Crystal record: NbMo3As4 (P-3m1)

NbMo3As4 was modelled from NbMo3N4 (P-3m1; itself made from MoN by substitution) by rearranging the Nb and Mo atoms into a pattern of space group P-6m2, then rearranging the Nb and Mo atoms into a pattern of space group P-3m1, then replacing N by As.

VASP relaxed the cell in PBE, with PBE PAW potentials (As, Nb_sv, Mo_sv), a 520 eV cutoff, Gaussian smearing of 0.1 eV. A copy was also relaxed with the machine-learned potential PET-OMat-S and r2SCAN (VASP).

Computing times, on virtual CPUs of a shared server
Method | k-points | One run
PBE (VASP) | 11×11×1 | 3.9 min on 4 CPUs
r2SCAN (VASP) | 11×11×1 | 7.8 min on 16 CPUs
PET-OMat-S | n/a | under 1 s on 1 CPU
One run is the wall time to compute the 16-atom cell from scratch, at fixed geometry with those k-points, plus any analysis of its bands, orbitals and charges, which differs between methods.

The density of states is a broadened average over interpolated bands, and can be 20% or more from the value at the Fermi level itself.

Method | Formation energy (eV/atom) | Volume per atom (Å³) | Bulk modulus (GPa) | Density of states within 0.4 eV of E_F (states/eV per atom)
PBE | −0.302 | 16.67 | n/a | 0.49
PET-OMat-S | −0.254 | 16.64 | 164 | n/a
r2SCAN | n/a | 16.53 | n/a | 0.44

It has no band gap in PBE, and the states at the Fermi level are mainly Mo d.

At 0 K, PET-OMat-S finds it unstable, with imaginary vibration in a supercell of 64 atoms (down to 67i cm⁻¹).

The crystal is trigonal (P-3m1). Its primitive cell in extended XYZ format, in Å:
16
Lattice="1.6773 2.9052 0 -3.3547 0 0 0 0 27.3721" pbc="T T T"
As 0 1.937 1.842
As 0 1.937 15.534
As -1.677 0.968 5.233
As -1.677 0.968 18.913
As 0 1.937 8.775
As 0 1.937 22.289
As -1.677 0.968 12.158
As -1.677 0.968 25.672
Nb 0 0 0.066
Nb 0 0 7.009
Mo 0 0 13.851
Mo 0 0 3.537
Mo 0 0 17.223
Mo 0 0 20.596
Mo 0 0 10.483
Mo 0 0 23.964